Relaxed structures: Na3Sb

In Na3Sb, a fraction x of the Na atoms was replaced by Li. Every composition used one cell of 8 atoms with 6 of these sites, and the atoms and the lattice relaxed.

Na2LiSb (P63mc), relaxed in LDA (SIESTA):
{"group": "P6_3mc", "cell": {"a": 5.101, "c": 8.7}, "sites": [["Li", "2b", "1/3", "2/3", 0.5916], ["Na", "2a", 0, 0, 0.2157], ["Na", "2b", "1/3", "2/3", 0.9243], ["Sb", "2b", "1/3", "2/3", 0.2684]]}

NaLi2Sb (P63mc), relaxed in LDA (VASP):
{"group": "P6_3mc", "cell": {"a": 4.73, "c": 8.88}, "sites": [["Li", "2a", 0, 0, 0.2349], ["Li", "2b", "1/3", "2/3", 0.5948], ["Na", "2b", "1/3", "2/3", 0.9184], ["Sb", "2b", "1/3", "2/3", 0.252]]}

NaLi2Sb (P63mc), relaxed in r2SCAN (GPAW):
{"group": "P6_3mc", "cell": {"a": 4.839, "c": 9.076}, "sites": [["Li", "2a", 0, 0, 0.2365], ["Li", "2b", "1/3", "2/3", 0.5937], ["Na", "2b", "1/3", "2/3", 0.9178], ["Sb", "2b", "1/3", "2/3", 0.252]]}

NaLi5Sb2 (P3m1), relaxed in LDA (SIESTA):
{"group": "P3m1", "cell": {"a": 4.656, "c": 8.533}, "sites": [["Li", "1a", 0, 0, 0.0854], ["Li", "1b", "1/3", "2/3", 0.2144], ["Li", "1b", "1/3", "2/3", 0.7687], ["Li", "1c", "2/3", "1/3", 0.5985], ["Li", "1c", "2/3", "1/3", 0.9166], ["Na", "1a", 0, 0, 0.4154], ["Sb", "1a", 0, 0, 0.7633], ["Sb", "1c", "2/3", "1/3", 0.2376]]}

Li3Sb (P63/mmc), relaxed in PBEsol (GPAW):
{"group": "P6_3/mmc", "cell": {"a": 4.654, "c": 8.278}, "sites": [["Li", "2b", 0, 0, 0.25], ["Li", "4f", "1/3", "2/3", 0.5876], ["Sb", "2c", "1/3", "2/3", 0.25]]}

Li3Sb (P63/mmc), relaxed in LDA (VASP):
{"group": "P6_3/mmc", "cell": {"a": 4.577, "c": 8.135}, "sites": [["Li", "2b", 0, 0, 0.25], ["Li", "4f", "1/3", "2/3", 0.5883], ["Sb", "2c", "1/3", "2/3", 0.25]]}
